Orthorhombic Ca4Mn2O7 from first principles

The starting structure is Materials Project mp-18952.

Method
VASP relaxed the atoms and the lattice in PBE+U, with PBE PAW potentials (O, Ca_pv, Mn_pv), a 520 eV cutoff, Gaussian smearing of 0.05 eV, U = 3.9 eV on Mn d and 5×5×2 k-points along the computed cell's own vectors. r2SCAN was run once at that geometry, with no U, from the same starting spins. The spins are collinear and spin–orbit coupling is left out, so no moment has an orbital part. An atom's moment is the part within a sphere round it, so the atoms' moments needn't add up to the cell's. In a test, such moments on V to Ni lay typically 0.2 to 0.4 μB from measured ordered moments. In a test, a search of spin orders like the one below ended with antiparallel spins for three in four known antiferromagnets, and with parallel ones for seven in eight ferromagnets.

Computing times, on virtual CPUs of a shared server
Method | k-points | Work | Runs | Total CPU time
PBE+U (VASP) | 5×5×2 | 1 cell of 26 atoms, relaxed | 7 | 3.7 h
r2SCAN (VASP) | 5×5×2 | 1 cell of 26 atoms, fixed geometry | 1 | 76 min
A total includes any relaxation, mostly from another method's geometry, and further runs for band edges, spin states, other properties or references, whose cells and meshes can differ.

The PBE+U formation energy is against the pure elements, each relaxed by the same method but with no U on Mn. It includes the fitted corrections of Wang et al. (2021) that the Materials Project uses: −0.687 eV for each O and −1.668 eV for each Mn. In a test on known compounds, such values lay typically 0.05 eV per atom from measured enthalpies, and over 0.18 in one case of ten. It doesn't show whether the crystal is stable against other compounds.

Structure
The crystal is orthorhombic (Cmce). Its 26-atom cell in extended XYZ format, in Å:
26
Lattice="6.1598 -2.7038 0 6.1598 2.7038 0 0 0 10.088" pbc="T T T"
O 0 0 5.044
O 6.16 0 0
O 6.16 0.469 3.095
O 6.16 -2.234 1.949
O 6.16 2.234 8.139
O 6.16 -0.469 6.993
O 4.174 -1.42 8.876
O 8.145 1.284 6.256
O 8.145 -1.284 3.832
O 4.174 1.42 1.212
O 8.145 1.42 1.212
O 4.174 -1.284 3.832
O 8.145 -1.42 8.876
O 4.174 1.284 6.256
Ca 8.034 1.128 8.829
Ca 4.286 -1.576 6.303
Ca 4.286 1.576 3.785
Ca 8.034 -1.128 1.259
Ca 4.286 1.128 8.829
Ca 8.034 -1.576 6.303
Ca 8.034 1.576 3.785
Ca 4.286 -1.128 1.259
Mn 6.16 1.258 6.303
Mn 6.16 1.446 1.259
Mn 6.16 -1.446 8.829
Mn 6.16 -1.258 3.785

Spin moments in μB, in the same order of atoms:
PBE+U: 0.00 0.00 0.05 −0.05 0.05 −0.05 0.02 −0.02 0.02 −0.02 −0.02 0.02 0.02 −0.02 0.00 0.00 0.00 0.00 0.00 0.00 0.00 0.00 3.70 3.70 −3.70 −3.70
r2SCAN: 0.00 0.00 0.04 −0.04 0.04 −0.04 0.00 0.00 0.00 0.00 0.00 0.00 0.00 0.00 0.00 0.00 0.00 0.00 0.00 0.00 0.00 0.00 3.52 3.52 −3.52 −3.52

Results
Net spin moment of the 26-atom cell: PBE+U gives 0.00 μB, r2SCAN gives 0.00 μB
Formation energy: PBE+U gives −2.823 eV/atom
Volume: PBE+U gives 12.92 Å³ per atom

In PBE+U the state given has antiparallel spins that cancel, and a gap at the computed k-points. Its spins started with sizes of 5 μB on Mn. The crystal was first relaxed from a start with parallel spins, and two other patterns of signs were then tried at that geometry. The lower lay 22 meV per atom of Mn below the first state, so it was relaxed in its turn and is the one given. The first had parallel spins, with a net moment of 16.00 μB for this cell. An order that wasn't tried may lie lower. The relaxation kept the symmetry of the atoms and their starting spins. Any distortions of under 0.02 Å were then averaged out.